Crystal record: ZnCdIn4O8 (F-43m)

This crystal was modelled from CdIn2O4 (Fd-3m) by replacing 50% of the Cd by Zn in an ordered pattern.

We optimised the atoms and lattice with plane-wave PBE in VASP, keeping the symmetry. We then ran the hybrid PBE0@PBE (GPAW) and r2SCAN+rVV10 (VASP) on the result. For comparison we relaxed it with the machine-learned potential SevenNet-l3i5.

Computing times, on virtual CPUs of a shared server
Method | k-points | One run
PBE (VASP) | 5×5×5 | not given
r2SCAN+rVV10 (VASP) | 5×5×5 | not given
PBE0@PBE (GPAW) | 3×3×3 | 3.7 min on 6 CPUs
SevenNet-l3i5 | n/a | under 1 s on 1 CPU
One run is the wall time to compute the 14-atom cell from scratch, at fixed geometry with those k-points, plus any analysis of its bands, orbitals and charges, which differs between methods.

Band gap (eV): PBE gives 0.99, PBE0@PBE gives 3.11, r2SCAN+rVV10 gives 1.46
Formation energy (eV/atom): PBE gives −1.477, SevenNet-l3i5 gives −1.483
Volume per atom (Å³): PBE gives 13.91, SevenNet-l3i5 gives 13.91
Bulk modulus (GPa): SevenNet-l3i5 gives 137
Harmonic-mean electron mass (m_e): PBE gives 0.159

In PBE the gap is nearly direct; the valence edge is mainly O p; the conduction edge is mainly In s and O s.

At 0 K, SevenNet-l3i5 finds no imaginary vibration at the zone centre. Its PBE energy of mixing from CdIn2O4 and ZnIn2O4 in the Fd-3m structure is +10 meV/atom.

The crystal is cubic, F-43m (No. 216), with a = 9.201 Å. Its sites are O 16e (0.138, 0.138, 0.638), 16e (0.118, 0.118, 0.118); Zn 4c (1/4, 1/4, 1/4); Cd 4b (0, 0, 1/2); In 16e (0.125, 0.125, 0.875). Zn has 4 O at 2.10 Å; Cd has 4 O at 2.20 Å; In has 6 O at 2.19 to 2.24 Å.